Relaxed structures: WReS2Se2

In WReS2Se2, every W atom was replaced by Ti, Nb, Mo or Ta. Each began in the structure of WReS2Se2, and the atoms and the lattice relaxed within its symmetry.

WReS2Se2 (P-6m2), spin-polarized, unstable to distortion according to a learned potential, relaxed in PBE+D3(BJ) (VASP):
{"group": "P-6m2", "cell": {"a": 3.269, "c": 12.184}, "sites": [["Re", "1c", "1/3", "2/3", 0], ["S", "2i", "2/3", "1/3", 0.1203], ["Se", "2h", "1/3", "2/3", 0.3612], ["W", "1f", "2/3", "1/3", 0.5]]}

TaReS2Se2 (P-6m2), unstable to distortion according to a learned potential, relaxed in PBE+D3(BJ) (VASP):
{"group": "P-6m2", "cell": {"a": 3.332, "c": 12.049}, "sites": [["Re", "1c", "1/3", "2/3", 0], ["S", "2i", "2/3", "1/3", 0.1197], ["Se", "2h", "1/3", "2/3", 0.3578], ["Ta", "1f", "2/3", "1/3", 0.5]]}

TiReS2Se2 (P-6m2), held on the lattice of WReS2Se2, spin-polarized, relaxed in PBE+D3(BJ) (VASP):
{"group": "P-6m2", "cell": {"a": 3.269, "c": 12.184}, "sites": [["Re", "1c", "1/3", "2/3", 0], ["S", "2i", "2/3", "1/3", 0.1206], ["Se", "2h", "1/3", "2/3", 0.3631], ["Ti", "1f", "2/3", "1/3", 0.5]]}
